Relaxed structures: Ga2B3P5

One point defect at a time was put into Ga2B3P5: B vacancy (site 2 of 2); P vacancy (next to 3 B). The perfect cell has 30 atoms. Its lattice was held, and the atoms relaxed.

Ga2B3P5 (Imm2), relaxed in r2SCAN+D3(BJ):
{"group": "Imm2", "cell": {"a": 3.42, "b": 17.49, "c": 4.854}, "sites": [["B", "2b", 0, 0.5, 0.0082], ["B", "4d", 0, 0.087, 0.0047], ["Ga", "4d", 0, 0.3049, 0.003], ["P", "2a", 0, 0, 0.2712], ["P", "4d", 0, 0.1849, 0.2022], ["P", "4d", 0, 0.4139, 0.2755]]}

A neutral B vacancy (site 2 of 2) in Ga2B3P5 (Imm2), 30-atom cell, relaxed in r2SCAN:
29
Lattice="-3.4368 0 4.8757 6.8736 0 4.8757 1.7184 8.7795 -2.4378" pbc="T T T"
B 0.016 1.488 0.063
P -0.009 3.24 0.98
P -0.018 7.265 1.328
P 0.028 0 1.381
P 3.427 7.287 1.36
Ga 5.187 3.228 2.388
B 1.671 7.263 2.449
B -1.691 0 2.471
B 1.704 0 2.475
Ga 1.717 3.413 2.483
B -1.703 7.292 2.501
B 5.173 7.285 2.477
P 5.19 5.479 3.336
P -1.727 5.54 3.418
P 1.697 5.555 3.424
P 5.188 1.206 3.849
P -1.736 1.514 3.765
P 1.708 1.493 3.797
Ga 3.469 5.552 4.826
B -0.048 1.516 4.887
B 3.454 1.495 4.914
Ga -0.002 5.367 4.921
Ga 6.851 5.351 4.88
P 3.472 3.3 5.774
P -0.021 3.225 5.861
P -0.105 0 6.169
P 3.496 0 6.227
P 3.47 7.573 6.287
Ga 5.132 3.428 7.318

A neutral B vacancy (site 2 of 2) in Ga2B3P5 (Imm2), 30-atom cell, relaxed in PBEsol:
29
Lattice="-3.4142 0 4.8506 6.8284 0 4.8506 1.7071 8.7605 -2.4253" pbc="T T T"
B 0.012 1.476 0.058
P -0.01 3.223 0.963
P -0.018 7.261 1.329
P 0.024 0 1.378
P 3.402 7.284 1.36
Ga 5.163 3.216 2.39
B 1.662 7.26 2.439
B -1.683 0 2.456
B 1.689 0 2.461
Ga 1.705 3.406 2.486
B -1.696 7.285 2.484
B 5.137 7.28 2.455
P 5.16 5.474 3.287
P -1.717 5.537 3.388
P 1.687 5.554 3.399
P 5.154 1.194 3.818
P -1.725 1.499 3.755
P 1.695 1.477 3.785
Ga 3.456 5.544 4.815
B -0.045 1.5 4.864
B 3.43 1.48 4.88
Ga 6.797 5.343 4.865
Ga -0.002 5.354 4.912
P 3.452 3.286 5.713
P -0.02 3.207 5.825
P -0.083 0 6.163
P 3.462 0 6.207
P 3.447 7.566 6.243
Ga 5.09 3.418 7.29

A neutral B vacancy (site 2 of 2) in Ga2B3P5 (Imm2), 30-atom cell, relaxed in r2SCAN+D3(BJ):
29
Lattice="-3.4202 0 4.854 6.8405 0 4.854 1.7101 8.7451 -2.427" pbc="T T T"
B 0.015 1.48 0.059
P -0.009 3.225 0.973
P -0.017 7.238 1.322
P 0.028 0 1.374
P 3.41 7.259 1.354
Ga 5.162 3.213 2.383
B 1.665 7.237 2.439
B -1.683 0 2.457
B 1.698 0 2.463
Ga 1.708 3.4 2.475
B -1.695 7.265 2.486
B 5.146 7.257 2.464
P 5.165 5.456 3.318
P -1.719 5.52 3.4
P 1.689 5.533 3.407
P -1.727 1.507 3.749
P 5.162 1.197 3.826
P 1.7 1.486 3.781
Ga 3.452 5.532 4.81
B -0.045 1.508 4.866
B 3.436 1.488 4.891
Ga -0.002 5.345 4.902
Ga 6.817 5.33 4.862
P 3.455 3.289 5.745
P -0.021 3.212 5.834
P -0.095 0 6.149
P 3.472 0 6.205
P 3.452 7.548 6.253
Ga 5.107 3.415 7.289

A neutral P vacancy (next to 3 B) in Ga2B3P5 (Imm2), 30-atom cell, relaxed in r2SCAN:
29
Lattice="-3.4368 0 4.8757 6.8736 0 4.8757 1.7184 8.7795 -2.4378" pbc="T T T"
B 0.131 1.655 0.025
P 0.013 3.349 0.965
P 0.015 0.094 1.27
P -0.015 7.347 1.264
P 3.452 7.323 1.276
B 1.737 0.047 2.415
B -1.718 0.11 2.447
Ga 1.883 3.505 2.39
B 1.713 7.309 2.365
B 5.144 7.294 2.452
P 5.132 5.486 3.248
P -1.711 5.595 3.39
P 1.731 5.621 3.354
P 1.711 1.565 3.696
P -1.683 1.645 3.775
Ga 5.133 1.52 3.859
B 0.063 1.64 4.848
Ga 3.46 5.391 4.82
Ga 6.802 5.431 4.781
B 3.415 8.763 4.768
B 3.252 1.66 4.916
Ga 0.046 5.356 4.869
P 0.406 3.277 5.934
P 3.014 3.304 5.905
P 0.011 0.06 6.109
P 3.404 0.092 6.151
P 3.43 7.361 6.176
Ga 5.007 3.5 7.252
B 5.164 7.329 7.294

A neutral P vacancy (next to 3 B) in Ga2B3P5 (Imm2), 30-atom cell, relaxed in PBEsol:
29
Lattice="-3.4142 0 4.8506 6.8284 0 4.8506 1.7071 8.7605 -2.4253" pbc="T T T"
B 0.131 1.644 0.022
P 0.016 3.337 0.95
P 0.012 0.097 1.266
P -0.02 7.338 1.256
P 3.43 7.321 1.274
B 1.696 7.301 2.349
B 1.725 0.049 2.394
B -1.705 0.114 2.427
Ga 1.874 3.498 2.388
B 5.114 7.289 2.436
P 5.088 5.456 3.17
P 1.724 5.618 3.337
P -1.696 5.595 3.365
P 1.699 1.552 3.683
Ga 5.095 1.526 3.823
P -1.668 1.634 3.761
B 3.395 8.744 4.737
B 0.063 1.628 4.827
Ga 3.456 5.376 4.816
Ga 6.736 5.421 4.752
B 3.233 1.652 4.895
Ga 0.046 5.334 4.874
P 0.433 3.25 5.924
P 2.964 3.288 5.889
P 0.009 0.057 6.079
P 3.389 0.091 6.121
P 3.411 7.358 6.151
Ga 4.97 3.493 7.215
B 5.13 7.327 7.257

A neutral P vacancy (next to 3 B) in Ga2B3P5 (Imm2), 30-atom cell, relaxed in r2SCAN+D3(BJ):
29
Lattice="-3.4202 0 4.854 6.8405 0 4.854 1.7101 8.7451 -2.427" pbc="T T T"
B 0.129 1.648 0.022
P 0.012 3.336 0.961
P 0.013 0.095 1.263
P -0.016 7.319 1.257
P 3.436 7.295 1.269
B 1.729 0.047 2.399
B -1.709 0.11 2.433
Ga 1.876 3.493 2.383
B 1.704 7.282 2.353
B 5.121 7.264 2.439
P 5.105 5.454 3.225
P 1.724 5.6 3.34
P -1.702 5.574 3.375
P 1.704 1.557 3.678
Ga 5.106 1.524 3.834
P -1.674 1.639 3.759
B 3.4 8.732 4.746
B 0.064 1.633 4.826
Ga 3.446 5.367 4.805
Ga 6.765 5.409 4.762
B 3.24 1.655 4.894
Ga 0.045 5.332 4.854
P 0.416 3.262 5.915
P 2.985 3.29 5.886
P 0.011 0.059 6.081
P 3.39 0.09 6.123
P 3.414 7.333 6.148
Ga 4.978 3.488 7.222
B 5.139 7.302 7.261
